Relaxed structures: Li2PNO2

The amount of C in Li2PNO2 was varied, by putting it in place of one N atom in cells of 48 and 24 atoms. In each cell the atoms and the lattice relaxed.

C substituting for N in Li2PNO2 (Cmc21), 12.5% C, spin-polarized, relaxed in r2SCAN:
48
Lattice="0 4.7417 -5.3955 0 4.7543 5.4066 8.9995 0 0" pbc="T T T"
O 1.26 4.353 -4.348
O 7.74 4.353 -4.348
Li 3.016 4.782 -3.563
Li 5.984 4.782 -3.563
P 0 4.739 -3.528
N 0 6.361 -3.307
N 0 3.986 -2.081
P 0 2.363 -1.865
Li 2.982 2.465 -1.929
Li 6.018 2.465 -1.929
P 0 7.11 -1.857
Li 2.994 7.098 -1.817
Li 6.005 7.098 -1.817
O 3.239 4.381 -1.647
O 5.761 4.381 -1.647
O 1.262 1.98 -1.047
O 7.737 1.98 -1.047
O 1.253 6.72 -1.034
O 7.746 6.72 -1.034
Li 1.49 4.763 -0.842
P 4.5 4.751 -0.821
Li 7.509 4.763 -0.842
C 4.5 1.64 -0.667
N 4.5 6.369 -0.61
N 4.5 8.706 0.646
N 4.5 4.041 0.653
P 4.5 7.088 0.849
Li 1.488 2.399 0.855
P 4.5 2.419 0.87
Li 7.511 2.399 0.855
Li 1.493 7.134 0.857
Li 7.506 7.134 0.857
O 1.257 4.358 1.052
O 7.743 4.358 1.052
O 3.232 2.017 1.672
O 5.767 2.017 1.672
O 3.231 6.704 1.651
O 5.768 6.704 1.651
P 0 4.743 1.873
Li 2.998 4.762 1.878
Li 6.002 4.762 1.878
N 0 6.366 2.094
N 0 3.991 3.321
O 3.23 4.291 3.768
O 5.769 4.291 3.768
P 4.5 4.679 4.573
Li 1.494 4.76 4.551
Li 7.505 4.76 4.551

C substituting for N in Li2PNO2 (Cmc21), 12.5% C, spin-polarized, relaxed in PBEsol:
48
Lattice="0 4.746 -5.4087 0 4.7574 5.4187 9.0112 0 0" pbc="T T T"
O 1.266 4.356 -4.361
O 7.745 4.356 -4.361
Li 3.022 4.785 -3.572
Li 5.989 4.785 -3.572
P 0 4.743 -3.538
N 0 6.373 -3.321
N 0 3.996 -2.082
P 0 2.365 -1.869
Li 2.989 2.463 -1.932
Li 6.022 2.463 -1.932
P 0 7.116 -1.861
Li 3.001 7.103 -1.82
Li 6.01 7.103 -1.82
O 3.238 4.382 -1.656
O 5.774 4.382 -1.656
O 1.268 1.98 -1.048
O 7.743 1.98 -1.048
O 1.26 6.724 -1.035
O 7.752 6.724 -1.035
Li 1.49 4.766 -0.846
P 4.506 4.751 -0.826
Li 7.522 4.766 -0.846
C 4.506 1.644 -0.671
N 4.506 6.377 -0.618
N 4.506 4.048 0.658
N 4.506 8.717 0.652
Li 1.488 2.4 0.857
P 4.506 2.417 0.87
Li 7.523 2.4 0.857
Li 1.492 7.139 0.858
P 4.506 7.09 0.85
Li 7.519 7.139 0.858
O 1.263 4.359 1.052
O 7.748 4.359 1.052
O 3.232 2.017 1.68
O 5.779 2.017 1.68
O 3.231 6.706 1.657
O 5.781 6.706 1.657
P 0 4.747 1.876
Li 3.004 4.765 1.882
Li 6.007 4.765 1.882
N 0 6.377 2.093
N 0 4 3.334
O 3.23 4.294 3.775
O 5.781 4.294 3.775
P 4.506 4.686 4.585
Li 1.494 4.766 4.561
Li 7.517 4.766 4.561

C substituting for N in Li2PNO2 (Cmc21), 25% C, spin-polarized, relaxed in r2SCAN:
24
Lattice="0 0.011 5.4166 -4.4913 -4.7918 2.6987 4.4913 -4.8028 -2.7179" pbc="T T T"
O 3.229 -5.166 -1.651
Li 1.473 -4.769 -0.85
Li 1.482 -7.212 0.836
Li 1.525 -2.285 0.783
O -1.265 -5.264 1.048
O 1.265 -5.264 1.048
Li -2.992 -4.765 1.849
Li 2.992 -4.765 1.849
P 0 -9.589 1.873
P 0 -4.875 1.862
C 0 -3.154 2.027
N 0 -7.967 2.09
N 0 -5.607 3.325
N 0 -0.728 3.355
P 0 -7.227 3.542
P 0 -2.357 3.559
O -3.229 -5.155 3.766
O -1.263 -7.611 4.357
O 1.263 -7.611 4.357
O -1.269 -2.76 4.355
O 1.269 -2.76 4.355
Li -1.473 -4.758 4.566
Li -1.525 -2.274 6.2
Li -1.482 -7.201 6.253

C substituting for N in Li2PNO2 (Cmc21), 25% C, spin-polarized, relaxed in PBEsol:
24
Lattice="0 0.0099 5.4285 -4.4971 -4.7953 2.7056 4.4971 -4.8051 -2.7229" pbc="T T T"
O 3.228 -5.172 -1.657
Li 1.472 -4.771 -0.852
Li 1.482 -7.217 0.84
Li 1.523 -2.289 0.789
O -1.271 -5.266 1.049
O 1.271 -5.266 1.049
P 0 -4.874 1.868
Li -2.997 -4.769 1.854
Li 2.997 -4.769 1.854
P 0 0.003 1.894
C 0 -3.152 2.03
N 0 -7.968 2.089
N 0 -5.606 3.339
N 0 -0.724 3.367
P 0 -7.234 3.551
P 0 -2.362 3.565
O -3.228 -5.162 3.772
O -1.27 -7.618 4.37
O 1.27 -7.618 4.37
O -1.275 -2.765 4.369
O 1.275 -2.765 4.369
Li -1.472 -4.761 4.576
Li -1.523 -2.279 6.218
Li -1.482 -7.207 6.268
